Crystal record: Au2AgIn2Sn (R3m)

This crystal was modelled from Au2AgIn2Sb (R3m; itself made from AuIn2 by substitution) by replacing Sb by Sn.

We optimised the atoms and lattice with plane-wave r2SCAN in VASP, keeping the symmetry. For comparison we relaxed it with PBEsol (VASP) and the machine-learned potential PET-OMat-S.

Computing times, on virtual CPUs of a shared Intel Xeon server
Method | k-points | One run
r2SCAN (VASP) | 9×9×9 | not given
r2SCAN (GPAW) | 9×9×9 | 9.9 min on 8 CPUs
PBEsol (VASP) | 9×9×9 | not given
MGGAC (VASP) | 9×9×9 | not given
LAK (VASP) | 9×9×9 | not given
HSE06 (VASP) | 8×8×8 | not given
PET-OMat-S | n/a | under 1 s on 1 CPU
One run is the wall time to compute the 6-atom cell from scratch, at fixed geometry with those k-points, plus any analysis of its bands, orbitals and charges, which differs between methods. HSE06 (VASP) takes its exact exchange from every second k-point along each axis.

The density of states is a broadened average over interpolated bands, and can be 20% or more from the value at the Fermi level itself. The k-mesh alone can make changes of about 3% in the density of states, so its trend here is hardly resolved.

The crystal is trigonal (R3m). Its primitive cell in extended XYZ format, in Å:
6
Lattice="-4.6041 0 0 2.3021 -3.9873 0 2.3021 1.3291 7.5385" pbc="T T T"
Ag 0 -2.658 4.711
In 0 0 2.957
In -2.302 -1.329 0.939
Sn 2.302 -1.329 6.485
Au 0 0 0.035
Au -2.302 -1.329 3.718

At 0 K, PET-OMat-S finds no imaginary vibration in a supercell of 48 atoms.

Formation energy (eV/atom): r2SCAN gives −0.190, PBEsol gives −0.172, PET-OMat-S gives −0.191
Volume per atom (Å³): r2SCAN gives 23.07, PBEsol gives 22.53, PET-OMat-S gives 23.93
Bulk modulus (GPa): PET-OMat-S gives 64
Density of states at E_F (states/eV per atom): r2SCAN gives 0.34, PBEsol gives 0.36

It has no band gap in r2SCAN. It has none in HSE06 either.